Crystal record: Ir2CoPtGe4Si4 (P2/m)

Ir2CoPtGe4Si4 was built from IrNiGe2Si2 (R-3m; itself made from CoNiSi4 by substitution) by replacing Ni by Pt, then replacing 50% of the Pt by Co in an ordered pattern.

Method
PBEsol: plane-wave DFT (GPAW), gave the structure
PET-OMat-S: machine-learned potential, relaxed for itself
r2SCAN: meta-GGA DFT (VASP), relaxed for itself

Computing times, on virtual CPUs of a shared Intel Xeon server
Method | k-points | One run
PBEsol (GPAW) | 7×5×5 | 2.5 min on 4 CPUs
r2SCAN (VASP) | 7×5×5 | not given
mBEEF (VASP) | 7×5×5 | not given
PET-OMat-S | n/a | under 1 s on 1 CPU
One run is the wall time to compute the 12-atom cell from scratch, at fixed geometry with those k-points, plus any analysis of its bands, orbitals and charges, which differs between methods.

The properties listed below are for a state with no moment on Co. The density of states is a broadened average over interpolated bands, and can be 20% or more from the value at the Fermi level itself.

Structure
The crystal is monoclinic (P2/m). Its primitive cell in fractional coordinates:
a, b, c = 4.019, 7.089, 7.059 Å; α, β, γ = 110.26°, 90°, 90°
Si 0 0.1143 0.3862
Si 0.5 0.6459 0.3811
Si 0 0.8857 0.6138
Si 0.5 0.3541 0.6189
Co 0.5 0 0.5
Pt 0 0.5 0.5
Ge 0.5 0.1167 0.8563
Ge 0 0.6276 0.8766
Ge 0.5 0.8833 0.1437
Ge 0 0.3724 0.1234
Ir 0 0 0
Ir 0.5 0.5 0

Properties
Method | Formation energy (eV/atom) | Volume per atom (Å³) | Bulk modulus (GPa) | Density of states within 0.4 eV of E_F (states/eV per atom)
PBEsol | −0.370 | 15.72 | n/a | 0.31
PET-OMat-S | −0.312 | 16.25 | 141 | n/a
r2SCAN | −0.298 | 15.75 | n/a | 0.28

It has no band gap in PBEsol.

Stability
At 0 K, PET-OMat-S finds no imaginary vibration in a supercell of 24 atoms.